Relaxed structures: VSe

In VSe, every Se atom was replaced by S or Te. Each began in the structure of VSe, and the atoms and the lattice relaxed within its symmetry.

VSe (Cmcm), spin-polarized, relaxed in PBEsol (VASP):
{"group": "Cmcm", "cell": {"a": 3.781, "b": 5.96, "c": 5.939}, "sites": [["Se", "4c", 0, 0.3483, 0.75], ["V", "4a", 0, 0, 0]]}

VSe (Cmcm), spin-polarized, relaxed in mBEEF (VASP):
{"group": "Cmcm", "cell": {"a": 3.832, "b": 6.353, "c": 6.047}, "sites": [["Se", "4c", 0, 0.3394, 0.75], ["V", "4a", 0, 0, 0]]}

VS (Cmcm), unstable to distortion according to a learned potential, relaxed in PBEsol (VASP):
{"group": "Cmcm", "cell": {"a": 3.124, "b": 5.403, "c": 6.061}, "sites": [["S", "4c", 0, 0.3335, 0.75], ["V", "4a", 0, 0, 0]]}

VS (Cmcm), unstable to distortion according to a learned potential, relaxed in r2SCAN (VASP):
{"group": "Cmcm", "cell": {"a": 3.176, "b": 5.499, "c": 6.069}, "sites": [["S", "4c", 0, 0.3333, 0.75], ["V", "4a", 0, 0, 0]]}

VTe (Cmcm), spin-polarized, relaxed in PBEsol (VASP):
{"group": "Cmcm", "cell": {"a": 4.194, "b": 7.197, "c": 5.481}, "sites": [["Te", "4c", 0, 0.3348, 0.75], ["V", "4a", 0, 0, 0]]}

VTe (Cmcm), held on the lattice of VSe, spin-polarized, relaxed in PBEsol (VASP):
{"group": "Cmcm", "cell": {"a": 3.782, "b": 5.961, "c": 5.94}, "sites": [["Te", "4c", 0, 0.3519, 0.75], ["V", "4a", 0, 0, 0]]}

VTe (Cmcm), held on the lattice of VSe, spin-polarized, relaxed in r2SCAN (VASP):
{"group": "Cmcm", "cell": {"a": 3.843, "b": 6.37, "c": 6.034}, "sites": [["Te", "4c", 0, 0.3418, 0.75], ["V", "4a", 0, 0, 0]]}
